Crystal record: InAlSe3 (R-3)

InAlSe3 was modelled from InAlS3 (R-3; itself made from In2S3 by substitution) by replacing S by Se.

Method
PBEsol: plane-wave DFT (GPAW), gave the structure
PET-OMAD-S: machine-learned potential, relaxed for itself
SCAN: meta-GGA DFT (VASP), at the PBEsol geometry

Computing times, on virtual CPUs of a shared server
Method | k-points | One run
PBEsol (GPAW) | 6×6×6 | 3.5 min on 2 CPUs
SCAN (VASP) | 6×6×6 | not given
PET-OMAD-S | n/a | under 1 s on 1 CPU
One run is the wall time to compute the 10-atom cell from scratch, at fixed geometry with those k-points, plus any analysis of its bands, orbitals and charges, which differs between methods.

Structure
The crystal is trigonal (R-3). Its primitive cell in POSCAR format:
InAlSe3
1.0
3.3118 1.9121 5.991
-3.3118 1.9121 5.991
0 -3.8242 5.991
Al Se In
2 6 2
Direct
0.6562 0.6562 0.6562
0.3438 0.3438 0.3438
0.7221 0.4594 0.0584
0.0584 0.7221 0.4594
0.4594 0.0584 0.7221
0.2779 0.5406 0.9416
0.5406 0.9416 0.2779
0.9416 0.2779 0.5406
0.8621 0.8621 0.8621
0.1379 0.1379 0.1379

Properties
Property | Method and value
Band gap (eV) | PBEsol gives 0.16, SCAN gives 0.67
Formation energy (eV/atom) | PBEsol gives −0.642, PET-OMAD-S gives −0.627
Volume per atom (Å³) | PBEsol gives 22.76, PET-OMAD-S gives 22.80
Bulk modulus (GPa) | PET-OMAD-S gives 71

Stability
At 0 K, PET-OMAD-S finds no imaginary vibration in a supercell of 80 atoms.